Relaxed structures: SiC

In SiC, one Si atom in 16 was replaced by P or Ge. All runs used one cell of 32 atoms, in which the atoms and the lattice relaxed.

Ge substituting for Si in SiC (F-43m), 1 in 16, relaxed in PBEsol (VASP):
{"group": "I-43m", "cell": {"a": 8.744}, "sites": [["C", "8c", 0.1293, 0.1293, 0.1293], ["C", "24g", 0.1244, 0.1244, 0.6252], ["Ge", "2a", 0, 0, 0], ["Si", "6b", 0, 0, 0.5], ["Si", "24g", 0.0004, 0.251, 0.251]]}
